Hexagonal Zr3PtPd2Al3 from first principles

The starting structure is a calculated one from the Open Quantum Materials Database.

How was it computed?
PBEsol: plane-wave DFT (our DFT code), gave the structure
HSE06: hybrid DFT (our DFT code), at the PBEsol geometry
MACE-MPA-0: machine-learned potential, relaxed for itself
SCAN+rVV10: meta-GGA DFT (VASP), relaxed for itself

Computing times, on virtual CPUs of a shared AMD EPYC server
Method | k-points | One run
PBEsol (our DFT code) | 5×5×9 | 30 s on 1 CPU
SCAN+rVV10 (VASP) | 5×5×9 | not given
r2SCAN (GPAW) | 5×5×9 | not given
HSE06 (our DFT code) | 5×5×9 | 60 s on 6 CPUs
MACE-MPA-0 | n/a | under 1 s on 1 CPU
PBEsol+DMFT (w2dynamics) | 12×6×6 | not given
One run is the wall time to compute the 9-atom cell from scratch, at fixed geometry with those k-points, plus any analysis of its bands, orbitals and charges, which differs between methods. DMFT's k-points and times are for primitive cells, which can have fewer atoms, and one run covers its bands and all the iterations of its loop.

HSE06 tends to make a metal's bands too wide and its moments too large, so a GGA is often nearer to measurement. SCAN+rVV10 is the meta-GGA SCAN with nonlocal correlation for dispersion forces. The density of states is a broadened average over interpolated bands, and can be 20% or more from the value at the Fermi level itself.

Where are the atoms?
The crystal is hexagonal (P-62m). Its primitive cell in extended XYZ format, in Å:
9
Lattice="7.0626 0 0 -3.5313 6.1164 0 0 0 3.6308" pbc="T T T"
Al -0.907 1.572 1.815
Al 1.815 0 1.815
Al 2.624 4.545 1.815
Zr -2.11 3.655 0
Zr 4.22 0 0
Zr 1.421 2.462 0
Pd 3.531 2.039 1.815
Pd 0 4.078 1.815
Pt 0 0 0

What is known of its stability?
At 0 K, PBEsol finds an imaginary vibration in a supercell of 144 atoms, which may only come from too few k-points.

What does the calculation predict?
Property | PBEsol | HSE06 | MACE-MPA-0 | SCAN+rVV10
Formation energy (eV/atom) | −0.862 | n/a | −0.853 | −1.066
Volume per atom (Å³) | 17.43 | n/a | 18.02 | 17.37
Bulk modulus (GPa) | 153 | n/a | 131 | n/a
Density of states at E_F (states/eV per atom) | 0.47 | 0.29 | n/a | 0.75
Shear modulus (GPa) | 41 | n/a | 36 | n/a
Debye temperature from elasticity (K) | 290 | n/a | 274 | n/a
Highest phonon at Γ (cm⁻¹) | 323 | n/a | 301 | n/a

It has no band gap in PBEsol. It has none in HSE06 either. The force field EAM has no result, as it relaxes the crystal to another structure. Dynamical mean-field theory (PBEsol+DMFT in w2dynamics; U = 5.1 eV and J = 0.7 eV on Pd d) describes the paramagnet at 600 K. Such results depend on U and J. The paramagnet is a Fermi liquid. It has a mass enhancement of 1.0 and no large unscreened d moment.